Relaxed structures: Sc5Sb3S

The amount of In in Sc5Sb3S was varied, by putting it in place of one Sc atom (8-fold site) in cells of 54, 36 and 18 atoms. In each cell the atoms and the lattice relaxed.

Sc5Sb3S (P63/mcm), relaxed in r2SCAN+SOC:
{"group": "P6_3/mcm", "cell": {"a": 8.455, "c": 6.19}, "sites": [["S", "2b", 0, 0, 0], ["Sb", "6g", 0, 0.3984, 0.75], ["Sc", "4d", "1/3", "2/3", 0], ["Sc", "6g", 0, 0.2493, 0.25]]}

Sc5Sb3S (P63/mcm), relaxed in HSE06:
{"group": "P6_3/mcm", "cell": {"a": 8.435, "c": 6.152}, "sites": [["S", "2b", 0, 0, 0], ["Sb", "6g", 0, 0.3983, 0.75], ["Sc", "4d", "1/3", "2/3", 0], ["Sc", "6g", 0, 0.2502, 0.25]]}

Sc5Sb3S (P63/mcm), relaxed in HSE03:
{"group": "P6_3/mcm", "cell": {"a": 8.442, "c": 6.161}, "sites": [["S", "2b", 0, 0, 0], ["Sb", "6g", 0, 0.3984, 0.75], ["Sc", "4d", "1/3", "2/3", 0], ["Sc", "6g", 0, 0.2498, 0.25]]}

In substituting for Sc (8-fold site) in Sc5Sb3S (P63/mcm), 3.33% In, relaxed in r2SCAN:
{"group": "R32", "cell": {"a": 14.701, "c": 18.556}, "sites": [["In", "3b", 0, 0, 0.5], ["S", "9d", 0, 0.6671, 0], ["S", "9e", 0, 0.6649, 0.5], ["Sb", "18f", 0.067, 0.1993, 0.9154], ["Sb", "18f", 0.0681, 0.2008, 0.25], ["Sb", "18f", 0.0703, 0.2074, 0.5869], ["Sc", "3a", 0, 0, 0], ["Sc", "6c", 0, 0, 0.1684], ["Sc", "6c", 0, 0, 0.3389], ["Sc", "9d", 0, 0.3313, 0], ["Sc", "9e", 0, 0.3323, 0.5], ["Sc", "18f", 0.0815, 0.8328, 0.0845], ["Sc", "18f", 0.0823, 0.5836, 0.0836], ["Sc", "18f", 0.0827, 0.5828, 0.4152]]}

In substituting for Sc (8-fold site) in Sc5Sb3S (P63/mcm), 3.33% In, relaxed in PBEsol:
{"group": "R32", "cell": {"a": 14.565, "c": 18.206}, "sites": [["In", "3b", 0, 0, 0.5], ["S", "9d", 0, 0.6668, 0], ["S", "9e", 0, 0.6647, 0.5], ["Sb", "18f", 0.0667, 0.1994, 0.9155], ["Sb", "18f", 0.0679, 0.2006, 0.2499], ["Sb", "18f", 0.0703, 0.2072, 0.587], ["Sc", "3a", 0, 0, 0], ["Sc", "6c", 0, 0, 0.1682], ["Sc", "6c", 0, 0, 0.3383], ["Sc", "9d", 0, 0.3319, 0], ["Sc", "9e", 0, 0.332, 0.5], ["Sc", "18f", 0.081, 0.8321, 0.0841], ["Sc", "18f", 0.082, 0.5837, 0.084], ["Sc", "18f", 0.0825, 0.583, 0.4155]]}

In substituting for Sc (8-fold site) in Sc5Sb3S (P63/mcm), 3.33% In, relaxed in HSE06:
{"group": "R32", "cell": {"a": 14.662, "c": 18.462}, "sites": [["In", "3b", 0, 0, 0.5], ["S", "9d", 0, 0.667, 0], ["S", "9e", 0, 0.6647, 0.5], ["Sb", "18f", 0.0672, 0.1994, 0.9154], ["Sb", "18f", 0.0682, 0.2011, 0.2499], ["Sb", "18f", 0.0704, 0.2074, 0.5871], ["Sc", "3a", 0, 0, 0], ["Sc", "6c", 0, 0, 0.1685], ["Sc", "6c", 0, 0, 0.3385], ["Sc", "9d", 0, 0.3311, 0], ["Sc", "9e", 0, 0.3324, 0.5], ["Sc", "18f", 0.0818, 0.8334, 0.0846], ["Sc", "18f", 0.0827, 0.5834, 0.0837], ["Sc", "18f", 0.0832, 0.5827, 0.4151]]}

In substituting for Sc (8-fold site) in Sc5Sb3S (P63/mcm), 3.33% In, relaxed in HSE03:
{"group": "R32", "cell": {"a": 14.675, "c": 18.481}, "sites": [["In", "3b", 0, 0, 0.5], ["S", "9d", 0, 0.667, 0], ["S", "9e", 0, 0.6647, 0.5], ["Sb", "18f", 0.0671, 0.1993, 0.9154], ["Sb", "18f", 0.0681, 0.2009, 0.2499], ["Sb", "18f", 0.0703, 0.2074, 0.5871], ["Sc", "3a", 0, 0, 0], ["Sc", "6c", 0, 0, 0.1684], ["Sc", "6c", 0, 0, 0.3386], ["Sc", "9d", 0, 0.3312, 0], ["Sc", "9e", 0, 0.3324, 0.5], ["Sc", "18f", 0.0817, 0.8331, 0.0845], ["Sc", "18f", 0.0825, 0.5835, 0.0837], ["Sc", "18f", 0.083, 0.5828, 0.4152]]}

In substituting for Sc (8-fold site) in Sc5Sb3S (P63/mcm), 5% In, relaxed in r2SCAN:
{"group": "P312", "cell": {"a": 8.5, "c": 12.378}, "sites": [["In", "1c", "1/3", "2/3", 0], ["S", "1a", 0, 0, 0], ["S", "1b", 0, 0, 0.5], ["S", "2g", 0, 0, 0.2487], ["Sb", "6l", 0.0041, 0.4003, 0.3769], ["Sb", "6l", 0.4029, 0.0141, 0.8685], ["Sc", "1d", "1/3", "2/3", 0.5], ["Sc", "1e", "2/3", "1/3", 0], ["Sc", "1f", "2/3", "1/3", 0.5], ["Sc", "2h", "1/3", "2/3", 0.2402], ["Sc", "2i", "2/3", "1/3", 0.2573], ["Sc", "6l", 0.0042, 0.2513, 0.1245], ["Sc", "6l", 0.2505, 0.0031, 0.6259]]}

In substituting for Sc (8-fold site) in Sc5Sb3S (P63/mcm), 5% In, relaxed in PBEsol:
{"group": "P312", "cell": {"a": 8.42, "c": 12.146}, "sites": [["In", "1c", "1/3", "2/3", 0], ["S", "1a", 0, 0, 0], ["S", "1b", 0, 0, 0.5], ["S", "2g", 0, 0, 0.2484], ["Sb", "6l", 0.0039, 0.4005, 0.3769], ["Sb", "6l", 0.403, 0.0136, 0.8685], ["Sc", "1d", "1/3", "2/3", 0.5], ["Sc", "1e", "2/3", "1/3", 0], ["Sc", "1f", "2/3", "1/3", 0.5], ["Sc", "2h", "1/3", "2/3", 0.2414], ["Sc", "2i", "2/3", "1/3", 0.2573], ["Sc", "6l", 0.0041, 0.2506, 0.1238], ["Sc", "6l", 0.2494, 0.0028, 0.6261]]}

In substituting for Sc (8-fold site) in Sc5Sb3S (P63/mcm), 5% In, relaxed in HSE06:
{"group": "P312", "cell": {"a": 8.48, "c": 12.309}, "sites": [["In", "1c", "1/3", "2/3", 0], ["S", "1a", 0, 0, 0], ["S", "1b", 0, 0, 0.5], ["S", "2g", 0, 0, 0.2485], ["Sb", "6l", 0.0039, 0.4, 0.377], ["Sb", "6l", 0.4026, 0.0139, 0.8684], ["Sc", "1d", "1/3", "2/3", 0.5], ["Sc", "1e", "2/3", "1/3", 0], ["Sc", "1f", "2/3", "1/3", 0.5], ["Sc", "2h", "1/3", "2/3", 0.2407], ["Sc", "2i", "2/3", "1/3", 0.2569], ["Sc", "6l", 0.0043, 0.2522, 0.1245], ["Sc", "6l", 0.2513, 0.003, 0.6258]]}

In substituting for Sc (8-fold site) in Sc5Sb3S (P63/mcm), 5% In, relaxed in HSE03:
{"group": "P312", "cell": {"a": 8.487, "c": 12.325}, "sites": [["In", "1c", "1/3", "2/3", 0], ["S", "1a", 0, 0, 0], ["S", "1b", 0, 0, 0.5], ["S", "2g", 0, 0, 0.2485], ["Sb", "6l", 0.0039, 0.4001, 0.3769], ["Sb", "6l", 0.4027, 0.0138, 0.8685], ["Sc", "1d", "1/3", "2/3", 0.5], ["Sc", "1e", "2/3", "1/3", 0], ["Sc", "1f", "2/3", "1/3", 0.5], ["Sc", "2h", "1/3", "2/3", 0.2407], ["Sc", "2i", "2/3", "1/3", 0.2569], ["Sc", "6l", 0.0042, 0.2517, 0.1245], ["Sc", "6l", 0.2509, 0.0029, 0.6258]]}

In substituting for Sc (8-fold site) in Sc5Sb3S (P63/mcm), 10% In, relaxed in r2SCAN:
{"group": "P312", "cell": {"a": 8.548, "c": 6.189}, "sites": [["In", "1a", 0, 0, 0], ["S", "1c", "1/3", "2/3", 0], ["S", "1d", "1/3", "2/3", 0.5], ["Sb", "6l", 0.344, 0.0674, 0.2572], ["Sc", "1b", 0, 0, 0.5], ["Sc", "1e", "2/3", "1/3", 0], ["Sc", "1f", "2/3", "1/3", 0.5], ["Sc", "6l", 0.0849, 0.4163, 0.749]]}

In substituting for Sc (8-fold site) in Sc5Sb3S (P63/mcm), 10% In, relaxed in PBEsol:
{"group": "P312", "cell": {"a": 8.469, "c": 6.071}, "sites": [["In", "1a", 0, 0, 0], ["S", "1c", "1/3", "2/3", 0], ["S", "1d", "1/3", "2/3", 0.5], ["Sb", "6l", 0.3436, 0.0676, 0.2575], ["Sc", "1b", 0, 0, 0.5], ["Sc", "1e", "2/3", "1/3", 0], ["Sc", "1f", "2/3", "1/3", 0.5], ["Sc", "6l", 0.0857, 0.4173, 0.7498]]}

In substituting for Sc (8-fold site) in Sc5Sb3S (P63/mcm), 10% In, relaxed in r2SCAN+SOC:
{"group": "P312", "cell": {"a": 8.547, "c": 6.19}, "sites": [["In", "1a", 0, 0, 0], ["S", "1c", "1/3", "2/3", 0], ["S", "1d", "1/3", "2/3", 0.5], ["Sb", "6l", 0.3441, 0.0674, 0.2573], ["Sc", "1b", 0, 0, 0.5], ["Sc", "1e", "2/3", "1/3", 0], ["Sc", "1f", "2/3", "1/3", 0.5], ["Sc", "6l", 0.0849, 0.4162, 0.749]]}

In substituting for Sc (8-fold site) in Sc5Sb3S (P63/mcm), 10% In, relaxed in HSE06:
{"group": "P312", "cell": {"a": 8.529, "c": 6.159}, "sites": [["In", "1a", 0, 0, 0], ["S", "1c", "1/3", "2/3", 0], ["S", "1d", "1/3", "2/3", 0.5], ["Sb", "6l", 0.3443, 0.0674, 0.2573], ["Sc", "1b", 0, 0, 0.5], ["Sc", "1e", "2/3", "1/3", 0], ["Sc", "1f", "2/3", "1/3", 0.5], ["Sc", "6l", 0.0842, 0.4153, 0.7492]]}

In substituting for Sc (8-fold site) in Sc5Sb3S (P63/mcm), 10% In, relaxed in HSE03:
{"group": "P312", "cell": {"a": 8.536, "c": 6.166}, "sites": [["In", "1e", "2/3", "1/3", 0], ["S", "1a", 0, 0, 0], ["S", "1b", 0, 0, 0.5], ["Sb", "6l", 0.0108, 0.4008, 0.2573], ["Sc", "1c", "1/3", "2/3", 0], ["Sc", "1d", "1/3", "2/3", 0.5], ["Sc", "1f", "2/3", "1/3", 0.5], ["Sc", "6l", 0.2509, 0.0021, 0.7492]]}
